Relaxed structures: ZrNb3B8

One point defect at a time was put into ZrNb3B8: B vacancy (site 1 of 2); Zr-on-Nb antisite; B interstitial. The perfect cell has 24 atoms. Its lattice was held, and the atoms relaxed.

ZrNb3B8 (P6/mmm), relaxed in r2SCAN (our DFT code):
{"group": "P6/mmm", "cell": {"a": 6.235, "c": 3.377}, "sites": [["B", "2d", "1/3", "2/3", 0.5], ["B", "6m", 0.168, 0.336, 0.5], ["Nb", "3f", 0, 0.5, 0], ["Zr", "1a", 0, 0, 0]]}

A neutral B vacancy (site 1 of 2) in ZrNb3B8 (P6/mmm), 24-atom cell, relaxed in r2SCAN (our DFT code):
23
Lattice="6.2355 0 0 -3.1177 5.4001 0 0 0 6.7538" pbc="T T T"
B 1.572 0.912 1.688
B 4.664 0.912 1.688
B 0 1.818 1.688
B 3.118 1.798 1.688
B 0 3.603 1.688
B 3.118 3.588 1.688
B -1.548 4.5 1.688
B 1.548 4.5 1.688
Zr 0 0.019 3.398
Nb 3.118 0.001 3.378
Nb -1.552 2.698 3.402
Nb 1.552 2.698 3.402
B 1.611 0.889 5.065
B 4.624 0.889 5.065
B 3.118 1.791 5.065
B 0 3.591 5.065
B 3.118 3.581 5.065
B -1.532 4.493 5.065
B 1.532 4.493 5.065
Zr 0 0.019 6.733
Nb -1.552 2.698 6.729
Nb 1.552 2.698 6.729
Nb 3.118 0.001 6.753

A neutral B vacancy (site 1 of 2) in ZrNb3B8 (P6/mmm), 24-atom cell, relaxed in PBE (VASP):
23
Lattice="6.2481 0 0 -3.124 5.411 0 0 0 6.7484" pbc="T T T"
B 1.575 0.914 1.687
B 4.673 0.914 1.687
B 0 1.821 1.687
B 3.124 1.802 1.687
B 0 3.609 1.687
B 3.124 3.595 1.687
B -1.551 4.508 1.687
B 1.551 4.508 1.687
Zr 0 0.019 3.393
Nb 3.124 0.001 3.375
Nb -1.556 2.704 3.396
Nb 1.556 2.704 3.396
B 1.614 0.891 5.061
B 4.634 0.891 5.061
B 3.124 1.796 5.061
B 0 3.598 5.061
B 3.124 3.589 5.061
B -1.536 4.501 5.061
B 1.536 4.501 5.061
Zr 0 0.019 6.729
Nb 3.124 0.001 6.748
Nb -1.556 2.704 6.727
Nb 1.556 2.704 6.727

A neutral Zr-on-Nb antisite in ZrNb3B8 (P6/mmm), 24-atom cell, relaxed in r2SCAN (our DFT code):
{"group": "Cmmm", "cell": {"a": 6.235, "b": 10.8, "c": 6.754}, "sites": [["B", "8n", 0, 0.168, 0.2513], ["B", "8n", 0, 0.3327, 0.2525], ["B", "16r", 0.2491, 0.4156, 0.2523], ["Nb", "2c", 0, 0.5, 0.5], ["Nb", "4e", 0.25, 0.25, 0], ["Nb", "4f", 0.25, 0.25, 0.5], ["Zr", "2a", 0, 0, 0], ["Zr", "2b", 0, 0.5, 0], ["Zr", "2d", 0, 0, 0.5]]}

A neutral Zr-on-Nb antisite in ZrNb3B8 (P6/mmm), 24-atom cell, relaxed in PBE (VASP):
{"group": "Cmmm", "cell": {"a": 6.248, "b": 10.822, "c": 6.748}, "sites": [["B", "8n", 0, 0.1679, 0.2513], ["B", "8n", 0, 0.3327, 0.2524], ["B", "16r", 0.2491, 0.4156, 0.2523], ["Nb", "2c", 0, 0.5, 0.5], ["Nb", "4e", 0.25, 0.25, 0], ["Nb", "4f", 0.25, 0.25, 0.5], ["Zr", "2a", 0, 0, 0], ["Zr", "2b", 0, 0.5, 0], ["Zr", "2d", 0, 0, 0.5]]}

A neutral B interstitial in ZrNb3B8 (P6/mmm), 24-atom cell, relaxed in r2SCAN (our DFT code):
{"group": "Cmmm", "cell": {"a": 6.235, "b": 10.8, "c": 6.754}, "sites": [["B", "2b", 0, 0.5, 0], ["B", "4i", 0, 0.1679, 0], ["B", "4i", 0, 0.3348, 0], ["B", "4j", 0, 0.1687, 0.5], ["B", "4j", 0, 0.3293, 0.5], ["B", "8p", 0.248, 0.4164, 0], ["B", "8q", 0.2467, 0.0877, 0.5], ["Nb", "4l", 0, 0.5, 0.2906], ["Nb", "8m", 0.25, 0.25, 0.2409], ["Zr", "4k", 0, 0, 0.2509]]}

A neutral B interstitial in ZrNb3B8 (P6/mmm), 24-atom cell, relaxed in PBE (VASP):
{"group": "Cmmm", "cell": {"a": 6.248, "b": 10.822, "c": 6.748}, "sites": [["B", "2b", 0, 0.5, 0], ["B", "4i", 0, 0.1679, 0], ["B", "4i", 0, 0.3346, 0], ["B", "4j", 0, 0.1685, 0.5], ["B", "4j", 0, 0.3293, 0.5], ["B", "8p", 0.248, 0.4162, 0], ["B", "8q", 0.2466, 0.0876, 0.5], ["Nb", "4l", 0, 0.5, 0.2911], ["Nb", "8m", 0.25, 0.25, 0.2426], ["Zr", "4k", 0, 0, 0.2508]]}
